Computed properties of MgMnBi2S4Cl2 (C2/m)

The starting structure is a calculated one from the Open Quantum Materials Database.

Our DFT code relaxed the cell in HSE06, with our DFT code's soft PAW datasets, plane waves to 420 eV, Gaussian smearing of 0.02 eV. A copy was also relaxed with r2SCAN (our DFT code) and the machine-learned potential PET-OMat-S.

Computing times, on virtual CPUs of a shared Intel Xeon server
Method | k-points | One run
HSE06 (our DFT code) | 8×8×3 | 78 s on 12 CPUs
r2SCAN (our DFT code) | 8×8×3 | 2.3 min on 2 CPUs
r2SCAN+rVV10 (our DFT code) | 8×8×3 | 80 s on 2 CPUs
N12-SX (VASP) | 4×4×2 | not given
PET-OMat-S | n/a | under 1 s on 1 CPU
PBEsol+DMFT (w2dynamics) | 10×10×4 | not given
One run is the wall time to compute the 10-atom cell from scratch, at fixed geometry with those k-points, plus any analysis of its bands, orbitals and charges, which differs between methods. DMFT's k-points and times are for primitive cells, which can have fewer atoms, and one run covers its bands and all the iterations of its loop.

Spin-orbit coupling is left out of the properties listed below, though the crystal holds Bi. The formation energy's elemental references include antiferromagnetic fcc Mn and the S8 molecule. Bulk MgMnBi2S4Cl2 was computed with parallel spins. At its relaxed geometry under PBEsol, the lower of two antiparallel starts ends about 45 meV per magnetic atom lower, so the moment, gap and stability given are not the ground state's.

The crystal is monoclinic (C2/m). Its primitive cell in POSCAR format:
MgMnBi2S4Cl2
1.0
6.3069 -1.9303 -0.0044
6.3069 1.9303 -0.0044
-0.0193 0 9.5209
Mg S Cl Mn Bi
1 4 2 1 2
Direct
0 0 0
0.0747 0.0747 0.2531
0.9253 0.9253 0.7469
0.3619 0.3619 0.4494
0.6381 0.6381 0.5506
0.3754 0.3754 0.0619
0.6246 0.6246 0.9381
0 0 0.5
0.2843 0.2843 0.6997
0.7157 0.7157 0.3003

Property | HSE06 | r2SCAN | PET-OMat-S
Band gap (eV) | 2.39 | 1.58 | n/a
Formation energy (eV/atom) | −1.021 | −1.101 | −0.890
Spin moment per atom (μB) | 0.50 | 0.50 | n/a
Volume per atom (Å³) | 23.18 | 22.90 | 23.35
Bulk modulus (GPa) | n/a | n/a | 34

PBEsol in our DFT code disagrees on the band gap, giving 0.52 eV. Dynamical mean-field theory (PBEsol+DMFT in w2dynamics; U = 6.8 eV and J = 0.76 eV on Mn d; a static U of 4 eV on Cl p and 3 eV on S p) describes the paramagnet at 600 K. Such results depend on U and J, and a gap is typically 0.6 eV off. The paramagnet is an insulator, whose states are 27% Mn d just below the gap and 0% just above. It has a gap of about 1.9 eV and unscreened d moments of up to 4.8 μB.

At 0 K, PBEsol in our DFT code finds no imaginary vibration at the zone centre.